Tetragonal PdFe2CoNi8 from first principles

PdFe2CoNi8 was derived from MnFe2CoNi8 (P4/mmm; itself made from Ni3Fe by substitution) by replacing Mn by Pd.

The geometry is from PBE (VASP, 500 eV cutoff) under symmetry constraints. Values from the machine-learned potential MACE-MPA-0 follow a separate relaxation.

Computing times, on virtual CPUs of a shared server
Method | k-points | One run
PBE (VASP) | 10×10×3 | 3.4 min on 12 CPUs
MACE-MPA-0 | n/a | 1.3 s on 1 CPU
One run is the wall time to compute the 12-atom cell from scratch, at fixed geometry with those k-points, plus any analysis of its bands, orbitals and charges, which differs between methods.

The density of states is a broadened average over interpolated bands, and can be 20% or more from the value at the Fermi level itself. The spins were started parallel, and another order may lie lower.

data_PdFe2CoNi8
_symmetry_space_group_name_H-M 'P4/mmm'
_symmetry_Int_Tables_number 123
_cell_length_a 3.583
_cell_length_b 3.583
_cell_length_c 10.705
_cell_angle_alpha 90
_cell_angle_beta 90
_cell_angle_gamma 90
loop_
_atom_site_label
_atom_site_fract_x
_atom_site_fract_y
_atom_site_fract_z
Pd1 0 0 0
Fe1 0 0 0.3349
Co1 0.5 0.5 0
Ni1 0 0.5 0.1749
Ni2 0.5 0.5 0.3383
Ni3 0 0.5 0.5

Formation energy (eV/atom): PBE gives −0.037, MACE-MPA-0 gives −0.033
Spin moment per atom (μB): PBE gives 1.07
Volume per atom (Å³): PBE gives 11.45, MACE-MPA-0 gives 11.53
Bulk modulus (GPa): MACE-MPA-0 gives 204
Density of states within 0.4 eV of E_F (states/eV per atom): PBE gives 1.04

It has no band gap in PBE, and the states at the Fermi level are mainly Ni d.

At 0 K, MACE-MPA-0 finds no imaginary vibration in a supercell of 48 atoms.